Relaxed structures: Mg2STe

In Mg2STe, every Mg atom was replaced by Ca, Cu or Ba. Each began in the structure of Mg2STe, and the atoms and the lattice relaxed within its symmetry.

Mg2STe (R3m), relaxed in LDA (Quantum ESPRESSO):
{"group": "R3m", "cell": {"a": 4.212, "c": 20.834}, "sites": [["Mg", "3a", 0, 0, 0.5196], ["Mg", "3a", 0, 0, 0.9996], ["S", "3a", 0, 0, 0.8834], ["Te", "3a", 0, 0, 0.3876]]}

Mg2STe (R3m), relaxed in revTPSS (VASP):
{"group": "R3m", "cell": {"a": 4.283, "c": 21.185}, "sites": [["Mg", "3a", 0, 0, 0.5195], ["Mg", "3a", 0, 0, 0.9996], ["S", "3a", 0, 0, 0.8837], ["Te", "3a", 0, 0, 0.3874]]}

Mg2STe (R3m), relaxed in mBEEF (VASP):
{"group": "R3m", "cell": {"a": 4.269, "c": 21.099}, "sites": [["Mg", "3a", 0, 0, 0], ["Mg", "3a", 0, 0, 0.4811], ["S", "3a", 0, 0, 0.1158], ["Te", "3a", 0, 0, 0.6129]]}

Ca2STe (R3m), relaxed in r2SCAN (VASP):
{"group": "R3m", "cell": {"a": 4.677, "c": 23.568}, "sites": [["Ca", "3a", 0, 0, 0.5179], ["Ca", "3a", 0, 0, 0.9998], ["S", "3a", 0, 0, 0.8842], ["Te", "3a", 0, 0, 0.3883]]}

Ca2STe (R3m), relaxed in PBEsol (VASP):
{"group": "R3m", "cell": {"a": 4.614, "c": 23.414}, "sites": [["Ca", "3a", 0, 0, 0.0007], ["Ca", "3a", 0, 0, 0.482], ["S", "3a", 0, 0, 0.116], ["Te", "3a", 0, 0, 0.6111]]}

Ca2STe (R3m), relaxed in LDA (Quantum ESPRESSO):
{"group": "R3m", "cell": {"a": 4.549, "c": 23.109}, "sites": [["Ca", "3a", 0, 0, 0.5181], ["Ca", "3a", 0, 0, 0.9992], ["S", "3a", 0, 0, 0.8838], ["Te", "3a", 0, 0, 0.3891]]}

Ca2STe (R3m), relaxed in revTPSS (VASP):
{"group": "R3m", "cell": {"a": 4.677, "c": 23.671}, "sites": [["Ca", "3a", 0, 0, 0.5179], ["Ca", "3a", 0, 0, 0.9996], ["S", "3a", 0, 0, 0.8842], ["Te", "3a", 0, 0, 0.3885]]}

Ca2STe (R3m), relaxed in mBEEF (VASP):
{"group": "R3m", "cell": {"a": 4.721, "c": 23.724}, "sites": [["Ca", "3a", 0, 0, 0.0001], ["Ca", "3a", 0, 0, 0.5178], ["S", "3a", 0, 0, 0.8844], ["Te", "3a", 0, 0, 0.388]]}

Ca2STe (R3m), relaxed in HSE06 (VASP):
{"group": "R3m", "cell": {"a": 4.678, "c": 23.6}, "sites": [["Ca", "3a", 0, 0, 0.5178], ["Ca", "3a", 0, 0, 0.9998], ["S", "3a", 0, 0, 0.8844], ["Te", "3a", 0, 0, 0.3882]]}

Cu2STe (R3m), relaxed in r2SCAN (VASP):
{"group": "R3m", "cell": {"a": 3.813, "c": 19.7}, "sites": [["Cu", "3a", 0, 0, 0.0057], ["Cu", "3a", 0, 0, 0.4774], ["S", "3a", 0, 0, 0.1171], ["Te", "3a", 0, 0, 0.6096]]}

Cu2STe (R3m), relaxed in PBEsol (VASP):
{"group": "R3m", "cell": {"a": 3.77, "c": 19.619}, "sites": [["Cu", "3a", 0, 0, 0.0064], ["Cu", "3a", 0, 0, 0.4773], ["S", "3a", 0, 0, 0.1175], ["Te", "3a", 0, 0, 0.6086]]}

Cu2STe (R3m), relaxed in LDA (Quantum ESPRESSO):
{"group": "R3m", "cell": {"a": 3.732, "c": 19.433}, "sites": [["Cu", "3a", 0, 0, 0.5232], ["Cu", "3a", 0, 0, 0.9931], ["S", "3a", 0, 0, 0.8823], ["Te", "3a", 0, 0, 0.3916]]}

Cu2STe (R3m), relaxed in revTPSS (VASP):
{"group": "R3m", "cell": {"a": 3.794, "c": 19.739}, "sites": [["Cu", "3a", 0, 0, 0.006], ["Cu", "3a", 0, 0, 0.4776], ["S", "3a", 0, 0, 0.1176], ["Te", "3a", 0, 0, 0.6086]]}

Cu2STe (R3m), relaxed in mBEEF (VASP):
{"group": "R3m", "cell": {"a": 3.808, "c": 19.706}, "sites": [["Cu", "3a", 0, 0, 0.0045], ["Cu", "3a", 0, 0, 0.479], ["S", "3a", 0, 0, 0.1168], ["Te", "3a", 0, 0, 0.6096]]}

Cu2STe (R3m), relaxed in HSE06 (VASP) (doubtful: it relaxed to a cell whose proportions differ from the given one's by over 8%):
{"group": "R3m", "cell": {"a": 3.716, "c": 20.757}, "sites": [["Cu", "3a", 0, 0, 0.0085], ["Cu", "3a", 0, 0, 0.4793], ["S", "3a", 0, 0, 0.1148], ["Te", "3a", 0, 0, 0.6071]]}

Ba2STe (R3m), relaxed in r2SCAN (VASP):
{"group": "R3m", "cell": {"a": 5.178, "c": 26.272}, "sites": [["Ba", "3a", 0, 0, 0.0005], ["Ba", "3a", 0, 0, 0.5167], ["S", "3a", 0, 0, 0.8847], ["Te", "3a", 0, 0, 0.3883]]}

Ba2STe (R3m), relaxed in PBEsol (VASP):
{"group": "R3m", "cell": {"a": 5.09, "c": 25.99}, "sites": [["Ba", "3a", 0, 0, 0.0001], ["Ba", "3a", 0, 0, 0.5167], ["S", "3a", 0, 0, 0.8846], ["Te", "3a", 0, 0, 0.3888]]}

Ba2STe (R3m), relaxed in LDA (Quantum ESPRESSO):
{"group": "R3m", "cell": {"a": 5.038, "c": 25.812}, "sites": [["Ba", "3a", 0, 0, 0.4834], ["Ba", "3a", 0, 0, 0], ["S", "3a", 0, 0, 0.1155], ["Te", "3a", 0, 0, 0.611]]}

Ba2STe (R3m), relaxed in revTPSS (VASP):
{"group": "R3m", "cell": {"a": 5.18, "c": 26.307}, "sites": [["Ba", "3a", 0, 0, 0.0006], ["Ba", "3a", 0, 0, 0.5166], ["S", "3a", 0, 0, 0.8848], ["Te", "3a", 0, 0, 0.3883]]}

Ba2STe (R3m), relaxed in mBEEF (VASP):
{"group": "R3m", "cell": {"a": 5.189, "c": 26.17}, "sites": [["Ba", "3a", 0, 0, 0.4833], ["Ba", "3a", 0, 0, 0.9991], ["S", "3a", 0, 0, 0.1152], ["Te", "3a", 0, 0, 0.6121]]}

Ba2STe (R3m), relaxed in HSE06 (VASP):
{"group": "R3m", "cell": {"a": 5.169, "c": 26.189}, "sites": [["Ba", "3a", 0, 0, 0.0006], ["Ba", "3a", 0, 0, 0.5166], ["S", "3a", 0, 0, 0.8848], ["Te", "3a", 0, 0, 0.3881]]}
